Relaxed structures: InGaF6

In InGaF6, every In atom was replaced by Sc, Sb, Lu or Tl. Each began in the structure of InGaF6, and the atoms and the lattice relaxed within its symmetry.

InGaF6 (R-3), relaxed in PBEsol (VASP) (doubtful: two programs disagree under PBEsol):
{"group": "R-3", "cell": {"a": 5.14, "c": 13.827}, "sites": [["F", "18f", 0.0187, 0.6388, 0.2461], ["Ga", "3b", 0, 0, 0.5], ["In", "3a", 0, 0, 0]]}

InGaF6 (R-3), relaxed in r2SCAN+D3(BJ) (GPAW):
{"group": "R-3", "cell": {"a": 4.989, "c": 13.92}, "sites": [["F", "18f", 0.0098, 0.3152, 0.5797], ["Ga", "3b", 0, 0, 0.5], ["In", "3a", 0, 0, 0]]}

InGaF6 (R-3), relaxed in HSE06 (VASP):
{"group": "R-3", "cell": {"a": 5.307, "c": 13.773}, "sites": [["F", "18f", 0.0175, 0.6101, 0.2462], ["Ga", "3b", 0, 0, 0.5], ["In", "3a", 0, 0, 0]]}

ScGaF6 (R-3), relaxed in r2SCAN (VASP) (doubtful: two programs disagree under PBEsol):
{"group": "R-3", "cell": {"a": 5.192, "c": 13.628}, "sites": [["F", "18f", 0.0124, 0.4005, 0.2472], ["Ga", "3b", 0, 0, 0.5], ["Sc", "3a", 0, 0, 0]]}

ScGaF6 (R-3), relaxed in PBEsol (VASP) (doubtful: two programs disagree under PBEsol):
{"group": "R-3", "cell": {"a": 5.339, "c": 13.529}, "sites": [["F", "18f", 0.0107, 0.4274, 0.2476], ["Ga", "3b", 0, 0, 0.5], ["Sc", "3a", 0, 0, 0]]}

ScGaF6 (R-3), relaxed in HSE06 (VASP):
{"group": "R-3", "cell": {"a": 5.476, "c": 13.55}, "sites": [["F", "18f", 0.011, 0.5482, 0.2473], ["Ga", "3b", 0, 0, 0.5], ["Sc", "3a", 0, 0, 0]]}

SbGaF6 (R-3), relaxed in r2SCAN+D3(BJ) (GPAW):
{"group": "R-3", "cell": {"a": 5.102, "c": 14.44}, "sites": [["F", "18f", 0.0016, 0.3046, 0.4227], ["Ga", "3b", 0, 0, 0.5], ["Sb", "3a", 0, 0, 0]]}

SbGaF6 (R-3), relaxed in HSE06 (VASP):
{"group": "R-3", "cell": {"a": 5.557, "c": 14.185}, "sites": [["F", "18f", 0.0259, 0.4272, 0.2442], ["Ga", "3b", 0, 0, 0.5], ["Sb", "3a", 0, 0, 0]]}

LuGaF6 (R-3), relaxed in r2SCAN (VASP) (doubtful: two programs disagree under PBEsol):
{"group": "R-3", "cell": {"a": 5.29, "c": 14.073}, "sites": [["F", "18f", 0.0237, 0.6263, 0.2449], ["Ga", "3b", 0, 0, 0.5], ["Lu", "3a", 0, 0, 0]]}

LuGaF6 (R-3), relaxed in PBEsol (VASP) (doubtful: two programs disagree under PBEsol):
{"group": "R-3", "cell": {"a": 5.471, "c": 13.961}, "sites": [["F", "18f", 0.0212, 0.4265, 0.2452], ["Ga", "3b", 0, 0, 0.5], ["Lu", "3a", 0, 0, 0]]}

LuGaF6 (R-3), relaxed in HSE06 (VASP):
{"group": "R-3", "cell": {"a": 5.66, "c": 13.986}, "sites": [["F", "18f", 0.0211, 0.5502, 0.2449], ["Ga", "3b", 0, 0, 0.5], ["Lu", "3a", 0, 0, 0]]}

TlGaF6 (R-3), held on the lattice of InGaF6, relaxed in r2SCAN (VASP) (doubtful: two programs disagree under PBEsol):
{"group": "R-3", "cell": {"a": 5.076, "c": 13.895}, "sites": [["F", "18f", 0.006, 0.6975, 0.4218], ["Ga", "3b", 0, 0, 0.5], ["Tl", "3a", 0, 0, 0]]}

TlGaF6 (R-3), held on the lattice of InGaF6, relaxed in PBEsol (VASP) (doubtful: two programs disagree under PBEsol):
{"group": "R-3", "cell": {"a": 5.139, "c": 13.827}, "sites": [["F", "18f", 0.0003, 0.3035, 0.4217], ["Ga", "3b", 0, 0, 0.5], ["Tl", "3a", 0, 0, 0]]}

TlGaF6 (R-3), held on the lattice of InGaF6, relaxed in HSE06 (VASP):
{"group": "R-3", "cell": {"a": 5.312, "c": 13.776}, "sites": [["F", "18f", 0.0273, 0.6385, 0.2452], ["Ga", "3b", 0, 0, 0.5], ["Tl", "3a", 0, 0, 0]]}
